Orthorhombic Mo10Ge3Si3 from first principles

The starting structure is that of Mo5Si3 (I4/mcm), with half of the Si replaced by Ge in one ordered arrangement.

How was it computed?
We optimised the atoms and lattice with plane-wave PBE in GPAW, keeping the symmetry. For comparison we relaxed it with the machine-learned potential MACE-MPA-0.

Computing times, on virtual CPUs of a shared server
Method | k-points | One run
PBE (GPAW) | 7×7×7 | 5.9 min on 8 CPUs
revTPSS (VASP) | 7×7×7 | not given
MACE-MPA-0 | n/a | under 1 s on 1 CPU
One run is the wall time to compute the 16-atom cell from scratch, at fixed geometry with those k-points, plus any analysis of its bands, orbitals and charges, which differs between methods.

The density of states is a broadened average over interpolated bands, and can be 20% or more from the value at the Fermi level itself. The k-mesh alone can make changes of about 3% in the density of states, so its trend here is hardly resolved.

Where are the atoms?
The crystal is orthorhombic, Fmm2 (No. 42), with a = 4.942 Å, b = 13.858 Å, c = 13.821 Å. Its sites are Si 4a (0, 0, 0.1669), 8b (1/4, 1/4, 0.2502); Ge 8c (0, 0.1686, 0.4995), 4a (0, 0, 0.8327); Mo 8c (0, 0.3244, 0.3992), 8c (0, 0.1742, 0.1020), 8c (0, 0.4004, 0.1761), 8c (0, 0.0988, 0.3213), 8d (0.250, 0, 0.0019).

What does the calculation predict?
Method | Formation energy (eV/atom) | Volume per atom (Å³) | Bulk modulus (GPa) | Density of states within 0.4 eV of E_F (states/eV per atom)
PBE | −0.271 | 14.79 | n/a | 0.70
MACE-MPA-0 | −0.285 | 14.59 | 240 | n/a

It has no band gap in PBE, and the states at the Fermi level are mainly Mo d.

What is known of its stability?
At 0 K, MACE-MPA-0 finds no imaginary vibration in a supercell of 32 atoms.